Relaxed structures: Nb5C2N3

The amount of Ti in Nb5C2N3 was varied, by putting it in place of one Nb atom (next to 3 C and 3 N) in cells of 40 and 10 atoms. In each cell the atoms and the lattice relaxed.

Nb5C2N3 (P-6m2), relaxed in LDA (Quantum ESPRESSO):
{"group": "P-6m2", "cell": {"a": 2.954, "c": 14.169}, "sites": [["C", "2g", 0, 0, 0.1026], ["N", "1b", 0, 0, 0.5], ["N", "2g", 0, 0, 0.3035], ["Nb", "1c", "1/3", "2/3", 0], ["Nb", "2h", "1/3", "2/3", 0.1999], ["Nb", "2h", "1/3", "2/3", 0.4003]]}

Nb5C2N3 (P-6m2), relaxed in r2SCAN (our DFT code):
{"group": "P-6m2", "cell": {"a": 2.994, "c": 14.331}, "sites": [["C", "2g", 0, 0, 0.1027], ["N", "1b", 0, 0, 0.5], ["N", "2g", 0, 0, 0.3035], ["Nb", "1c", "1/3", "2/3", 0], ["Nb", "2h", "1/3", "2/3", 0.1992], ["Nb", "2h", "1/3", "2/3", 0.4002]]}

Ti substituting for Nb (next to 3 C and 3 N) in Nb5C2N3 (P-6m2), 5% Ti, relaxed in PBEsol (our DFT code):
{"group": "P3m1", "cell": {"a": 5.94, "c": 14.212}, "sites": [["C", "1b", "1/3", "2/3", 0.1026], ["C", "1b", "1/3", "2/3", 0.8969], ["C", "3d", 0.3326, 0.1663, 0.8965], ["C", "3d", 0.3329, 0.1665, 0.102], ["N", "1b", "1/3", "2/3", 0.3034], ["N", "1b", "1/3", "2/3", 0.5004], ["N", "1b", "1/3", "2/3", 0.6977], ["N", "3d", 0.3323, 0.1661, 0.6971], ["N", "3d", 0.333, 0.1665, 0.3034], ["N", "3d", 0.3333, 0.1666, 0.5005], ["Nb", "1a", 0, 0, 0.1991], ["Nb", "1a", 0, 0, 0.4006], ["Nb", "1a", 0, 0, 0.6016], ["Nb", "1a", 0, 0, 0.9975], ["Nb", "3d", 0, 0.5, 0.4005], ["Nb", "3d", 0.5001, 0.0002, 0.1996], ["Nb", "3d", 0.5001, 0.0002, 0.9997], ["Nb", "3d", 0.5004, 0.0008, 0.6004], ["Nb", "3d", 0.5005, 0.0011, 0.8006], ["Ti", "1a", 0, 0, 0.7995]]}

Ti substituting for Nb (next to 3 C and 3 N) in Nb5C2N3 (P-6m2), 5% Ti, relaxed in r2SCAN (our DFT code):
{"group": "P3m1", "cell": {"a": 5.984, "c": 14.291}, "sites": [["C", "1b", "1/3", "2/3", 0.1026], ["C", "1b", "1/3", "2/3", 0.8966], ["C", "3d", 0.3325, 0.1662, 0.8963], ["C", "3d", 0.333, 0.1665, 0.102], ["N", "1b", "1/3", "2/3", 0.3034], ["N", "1b", "1/3", "2/3", 0.5004], ["N", "1b", "1/3", "2/3", 0.6979], ["N", "3d", 0.3321, 0.1661, 0.6972], ["N", "3d", 0.3331, 0.1665, 0.3034], ["N", "3d", 0.3333, 0.1666, 0.5006], ["Nb", "1a", 0, 0, 0.1985], ["Nb", "1a", 0, 0, 0.4005], ["Nb", "1a", 0, 0, 0.6016], ["Nb", "1a", 0, 0, 0.9973], ["Nb", "3d", 0.0001, 0.5, 0.4004], ["Nb", "3d", 0.5, 0.0001, 0.9997], ["Nb", "3d", 0.5001, 0.0002, 0.1991], ["Nb", "3d", 0.5004, 0.0008, 0.6005], ["Nb", "3d", 0.5008, 0.0016, 0.8012], ["Ti", "1a", 0, 0, 0.8001]]}

Ti substituting for Nb (next to 3 C and 3 N) in Nb5C2N3 (P-6m2), 20% Ti, spin-polarized, relaxed in PBEsol (our DFT code):
10
Lattice="2.9653 0 0 -1.4827 2.568 0 0 0 14.0866" pbc="T T T"
C 0 0 1.416
Nb 0 1.712 2.796
N 0 0 4.275
Nb 0 1.712 5.656
N 0 0 7.074
Nb 0 1.712 8.504
N 0 0 9.852
Ti 0 1.712 11.284
C 0 0 12.585
Nb 0 1.712 14.036

Ti substituting for Nb (next to 3 C and 3 N) in Nb5C2N3 (P-6m2), 20% Ti, spin-polarized, relaxed in LDA (Quantum ESPRESSO):
10
Lattice="2.9469 0 0 -1.4735 2.5521 0 0 0 13.9994" pbc="T T T"
C 0 0 1.406
Nb 0 1.701 2.78
N 0 0 4.249
Nb 0 1.701 5.622
N 0 0 7.032
Nb 0 1.701 8.453
N 0 0 9.795
Ti 0 1.701 11.211
C 0 0 12.503
Nb 0 1.701 13.946

Ti substituting for Nb (next to 3 C and 3 N) in Nb5C2N3 (P-6m2), 20% Ti, spin-polarized, relaxed in r2SCAN (our DFT code):
10
Lattice="2.9867 0 0 -1.4934 2.5866 0 0 0 14.1684" pbc="T T T"
C 0 0 1.423
Nb 0 1.724 2.805
N 0 0 4.299
Nb 0 1.724 5.688
N 0 0 7.116
Nb 0 1.724 8.554
N 0 0 9.914
Ti 0 1.724 11.356
C 0 0 12.653
Nb 0 1.724 14.119
